Tetragonal Rb2TiBr2Cl4 from first principles

This crystal was derived from Rb2TiBr6 (Fm-3m) by replacing 66.7% of the Br by Cl in an ordered pattern.

Method
We optimised the atoms and lattice with plane-wave HSE06 in VASP, keeping the symmetry. For comparison we relaxed it with r2SCAN (VASP) and the machine-learned potential PET-OMat-S+D3(BJ).

Computing times, on virtual CPUs of a shared AMD EPYC server
Method | k-points | One run
HSE06 (VASP) | 2×2×2 | not given
r2SCAN (VASP) | 4×4×4 | not given
rSCAN (Quantum ESPRESSO) | 4×4×4 | 5.7 min on 2 CPUs
TASK (GPAW) | 4×4×4 | not given
DD-r2SCANH (VASP) | 3×3×3 | not given
PET-OMat-S+D3(BJ) | n/a | under 1 s on 1 CPU
One run is the wall time to compute the 9-atom cell from scratch, at fixed geometry with those k-points, plus any analysis of its bands, orbitals and charges, which differs between methods. One run of DD-r2SCANH (VASP) leaves out the run for its permittivity. Semilocal runs correct the energies, forces and stresses of HSE06 (VASP) for a coarse k-mesh, and a single run's time leaves them out.

The formation energy's elemental references include the Br2 molecule. The HSE06 k-mesh is coarse, which can put its gap about 0.05 eV off.

Properties
Method | Band gap (eV) | Formation energy (eV/atom) | Volume per atom (Å³) | Bulk modulus (GPa)
HSE06 | 3.12 | −1.859 | 30.77 | 11
r2SCAN | 2.06 | −2.016 | 29.42 | 15
PET-OMat-S+D3(BJ) | n/a | −1.993 | 28.94 | 15

In HSE06 the gap is nearly direct; the valence edge is mainly Br p and Cl p; the conduction edge is mainly Ti d. The hybrid DD-r2SCANH in the program VASP disagrees on the band gap, giving 4.48 eV. LDA in the program Quantum ESPRESSO disagrees on the volume per atom, giving 25.84 Å³.

Stability
At 0 K, PBEsol in the program GPAW finds no imaginary vibration at the zone centre.

Structure
The crystal is tetragonal (I4/mmm). Its primitive cell in JSON:
{"lattice_angstrom": [[0.0, 5.1611, 5.1611], [5.1977, 0.0, 5.1611], [5.1977, 5.1611, 0.0]], "species": ["Ti", "Br", "Br", "Cl", "Cl", "Cl", "Cl", "Rb", "Rb"], "fractional": [[0.0, 0.0, 0.0], [0.7572, 0.2428, 0.2428], [0.2428, 0.7572, 0.7572], [0.2259, 0.7741, 0.2259], [0.7741, 0.2259, 0.7741], [0.2259, 0.2259, 0.7741], [0.7741, 0.7741, 0.2259], [0.25, 0.25, 0.25], [0.75, 0.75, 0.75]]}